Relaxed structures: BaRh2As2

Films of BaRh2As2 with (101) faces were cut to different thicknesses. Each has the bulk's composition, and bare surfaces. Indices refer to the conventional cell of the ordered crystal (I4/mmm). The in-plane lattice was held at the bulk's, and all atoms relaxed.

BaRh2As2 (I4/mmm), relaxed in PBEsol (VASP):
{"group": "I4/mmm", "cell": {"a": 4.018, "c": 12.8}, "sites": [["As", "4e", 0, 0, 0.3578], ["Ba", "2a", 0, 0, 0], ["Rh", "4d", 0, 0.5, 0.25]]}

BaRh2As2 (I4/mmm), relaxed in LDA (SIESTA):
{"group": "I4/mmm", "cell": {"a": 4.026, "c": 12.573}, "sites": [["As", "4e", 0, 0, 0.36], ["Ba", "2a", 0, 0, 0], ["Rh", "4d", 0, 0.5, 0.25]]}

The (101) surface of BaRh2As2 (I4/mmm), 3.8 Å film, relaxed in PBEsol (VASP):
5
Lattice="7.0029 0.001 0 -1.1533 3.8491 0 0 0 15.7494" pbc="T T F"
As 5.398 1.617 6.575
Rh 3.726 3.214 6.983
Ba 1.154 0.346 7.875
Rh 4.431 1.328 8.767
As 2.76 2.924 9.175

The (101) surface of BaRh2As2 (I4/mmm), 3.8 Å film, relaxed in LDA (SIESTA):
5
Lattice="6.9014 -0.0334 0 -1.1555 3.8565 0 0 0 15.7494" pbc="T T F"
As 5.314 1.592 6.526
Rh 3.638 3.192 7.004
Ba 1.135 0.34 7.875
Rh 4.379 1.312 8.745
As 2.703 2.911 9.224

The (101) surface of BaRh2As2 (I4/mmm), 7.7 Å film, relaxed in PBEsol (VASP):
10
Lattice="7.0029 0.001 0 -1.1533 3.8491 0 0 0 19.5905" pbc="T T F"
As 4.36 1.306 6.501
Rh 2.937 2.977 7.331
Ba 0.901 0.27 7.369
Rh 4.411 1.322 8.988
As 2.746 2.92 9.693
As -0.437 1.966 9.897
Rh 4.901 3.566 10.603
Ba 2.56 0.767 12.221
Rh 6.374 1.91 12.259
As 4.951 3.581 13.09

The (101) surface of BaRh2As2 (I4/mmm), 7.7 Å film, relaxed in LDA (SIESTA):
10
Lattice="6.9014 -0.0334 0 -1.1555 3.8565 0 0 0 19.5905" pbc="T T F"
As 4.344 1.301 6.503
Rh 2.894 2.968 7.34
Ba 0.874 0.262 7.387
Rh 4.339 1.3 8.993
As 2.652 2.896 9.702
As -0.401 1.981 9.889
Rh 4.814 3.544 10.597
Ba 2.532 0.759 12.204
Rh 6.259 1.875 12.251
As 4.809 3.542 13.087

The (101) surface of BaRh2As2 (I4/mmm), 11.5 Å film, relaxed in PBEsol (VASP):
15
Lattice="7.0029 0.001 0 -1.1533 3.8491 0 0 0 23.4317" pbc="T T F"
As 5.023 1.505 6.463
Rh 3.435 3.127 7.095
Ba 0.895 0.268 7.552
Rh 4.544 1.361 8.913
As 2.746 2.92 9.33
As -0.562 1.929 10.281
Rh 4.637 3.487 10.78
Ba 2.308 0.692 11.716
Rh 5.829 1.746 12.651
As 4.024 3.303 13.15
As 0.716 2.312 14.102
Rh 0.072 0.022 14.519
Ba 3.721 1.115 15.88
Rh 0.027 2.105 16.337
As 5.442 3.728 16.969

The (101) surface of BaRh2As2 (I4/mmm), 11.5 Å film, relaxed in LDA (SIESTA):
15
Lattice="6.9014 -0.0334 0 -1.1555 3.8565 0 0 0 23.4317" pbc="T T F"
As 4.929 1.477 6.458
Rh 3.336 3.101 7.116
Ba 0.874 0.262 7.588
Rh 4.457 1.336 8.916
As 2.644 2.894 9.353
As -0.538 1.94 10.272
Rh 4.548 3.464 10.786
Ba 2.271 0.68 11.716
Rh 5.739 1.72 12.646
As 3.924 3.277 13.16
As 0.742 2.324 14.079
Rh 0.085 0.025 14.516
Ba 3.668 1.099 15.843
Rh 0.05 2.116 16.315
As 5.359 3.707 16.974
